V8CrAu2Al (Pmmm)

The starting structure is that of V9Au2Al (Pmmm), with the V on one of its sites replaced by Cr.

Method
VASP relaxed the atoms and the lattice in PBE, with PBE PAW potentials (Al, V_pv, Cr_pv, Au), a 520 eV cutoff, Gaussian smearing of 0.1 eV and 6×6×2 k-points along the computed cell's own vectors. The spins are collinear and spin–orbit coupling is left out, so no moment has an orbital part. An atom's moment is the part within a sphere round it, so the atoms' moments needn't add up to the cell's. In a test, such moments on V to Ni lay typically 0.2 to 0.4 μB from measured ordered moments. In a test, a search of spin orders like the one below ended with antiparallel spins for three in four known antiferromagnets, and with parallel ones for seven in eight ferromagnets.

Computing times, on virtual CPUs of a shared Intel Xeon server
Method | k-points | Work | Runs | Total CPU time
PBE (VASP) | 6×6×2 | 1 cell of 24 atoms, relaxed | 6 | 15 h
A total includes any relaxation, mostly from another method's geometry, and further runs for band edges, spin states, other properties or references, whose cells and meshes can differ.

The PBE formation energy is against the pure elements, each relaxed by the same method, and has no fitted corrections. In a test on known compounds, such values lay typically 0.05 eV per atom from measured enthalpies, and over 0.18 in one case of ten. It doesn't show whether the crystal is stable against other compounds.

Results
Net spin moment of the 24-atom cell: PBE gives 0.00 μB
Formation energy: PBE gives −0.074 eV/atom
Volume: PBE gives 14.10 Å³ per atom

In PBE the state given has antiparallel spins that cancel, and no gap or one of under 0.1 eV. Its spins started with sizes of 3 μB on Cr. The crystal was first relaxed from a start with parallel spins, and one other pattern of signs was then tried at that geometry. That lay 6 meV per atom of Cr below the first state, so it was relaxed in its turn and is the one given. The first had parallel spins, with a net moment of 3.54 μB for this cell. So small a difference leaves the true order open. The relaxation kept the symmetry of the atoms and their starting spins. Any distortions of under 0.02 Å were then averaged out.

Structure
The crystal is orthorhombic (Pmmm). Its 24-atom cell in POSCAR format:
V8CrAu2Al
1.0
4.8338 0 0
0 4.8286 0
0 0 14.495
Al V Cr Au
2 16 2 4
Direct
0.5 0.5 0.8364
0.5 0.5 0.1636
0 0.5 0.2457
0 0.5 0.5817
0.5 0.2523 0.6721
0.5 0.2517 0
0.5 0.2523 0.3279
0.7426 0 0.8351
0.7426 0 0.1649
0.7533 0 0.5
0 0.5 0.7543
0 0.5 0.4183
0.5 0.7477 0.6721
0.5 0.7483 0
0.5 0.7477 0.3279
0.2574 0 0.8351
0.2574 0 0.1649
0.2467 0 0.5
0 0.5 0.9179
0 0.5 0.0821
0.5 0.5 0.5
0 0 0.6675
0 0 0
0 0 0.3325

Spin moments in μB, in the same order of atoms:
PBE: −0.01 0.01 0.22 0.53 0.23 0.00 −0.23 0.02 −0.02 0.00 −0.22 −0.53 0.23 0.00 −0.23 0.02 −0.02 0.00 1.00 −1.00 0.00 0.04 0.00 −0.04